Relaxed structures: Co2B

The crystal structure of Co2B was changed from I4/mcm to Pnma or Fddd. The composition was held, and the atoms and the lattice relaxed within each structure's symmetry.

Co2B (Pnma), spin-polarized, relaxed in PBEsol (VASP):
{"group": "Pnma", "cell": {"a": 5.146, "b": 3.262, "c": 6.056}, "sites": [["B", "4c", 0.2472, 0.75, 0.6154], ["Co", "4c", 0.0206, 0.25, 0.8309], ["Co", "4c", 0.1468, 0.25, 0.4328]]}

Co2B (Fddd), spin-polarized, relaxed in PBEsol (VASP):
{"group": "Fddd", "origin": 2, "cell": {"a": 4.066, "b": 7.171, "c": 13.813}, "sites": [["B", "16g", 0.125, 0.125, 0.0013], ["Co", "16f", 0.125, 0.2932, 0.125], ["Co", "16g", 0.125, 0.125, 0.5404]]}
